Relaxed structures: CsSnI3

In CsSnI3, every Sn atom was replaced by Ge or Pb. Each began in the structure of CsSnI3, and the atoms and the lattice relaxed within its symmetry.

CsGeI3 (Pm-3m), unstable to distortion according to a learned potential, relaxed in PBEsol (GPAW):
{"group": "Pm-3m", "cell": {"a": 5.872}, "sites": [["Cs", "1b", 0.5, 0.5, 0.5], ["Ge", "1a", 0, 0, 0], ["I", "3d", 0, 0, 0.5]]}

CsGeI3 (Pm-3m), held on the lattice of CsSnI3, relaxed in PBEsol (GPAW):
{"group": "Pm-3m", "cell": {"a": 6.158}, "sites": [["Cs", "1b", 0.5, 0.5, 0.5], ["Ge", "1a", 0, 0, 0], ["I", "3d", 0, 0, 0.5]]}
